Computed properties of CoCuSi2 (Pmc21)

The starting structure is that of NiSi (Pnma), with Ni replaced by equal parts of Co and Cu in one ordered arrangement.

GPAW relaxed the cell in PBE, with GPAW's PBE PAW data sets, plane waves to 650 eV, Gaussian smearing of 0.1 eV. A copy was also relaxed with the machine-learned potential SevenNet-0.

Computing times, on virtual CPUs of a shared server
Method | k-points | One run
PBE (GPAW) | 11×6×7 | 2.4 min on 4 CPUs
SevenNet-0 | n/a | under 1 s on 1 CPU
One run is the wall time to compute the 8-atom cell from scratch, at fixed geometry with those k-points, plus any analysis of its bands, orbitals and charges, which differs between methods.

The density of states is a broadened average over interpolated bands, and can be 20% or more from the value at the Fermi level itself. The properties listed below are for a state with no moment on Co.

The crystal is orthorhombic (Pmc21). Its primitive cell in extended XYZ format, in Å:
8
Lattice="3.3582 0 0 0 5.7644 0 0 0 5.2452" pbc="T T T"
Si 0 1.778 0.899
Si 1.679 0.851 4.308
Si 0 3.987 3.521
Si 1.679 4.913 1.686
Co 0 0.371 2.678
Co 0 5.393 0.056
Cu 1.679 2.519 2.605
Cu 1.679 3.245 5.228

Formation energy (eV/atom): PBE gives −0.232, SevenNet-0 gives −0.309
Volume per atom (Å³): PBE gives 12.69, SevenNet-0 gives 12.63
Bulk modulus (GPa): SevenNet-0 gives 146
Density of states at E_F (states/eV per atom): PBE gives 0.32

It has no band gap in PBE, and the states at the Fermi level are mainly Co d.

At 0 K, SevenNet-0 finds it unstable, with imaginary vibration in a supercell of 32 atoms (down to 49i cm⁻¹).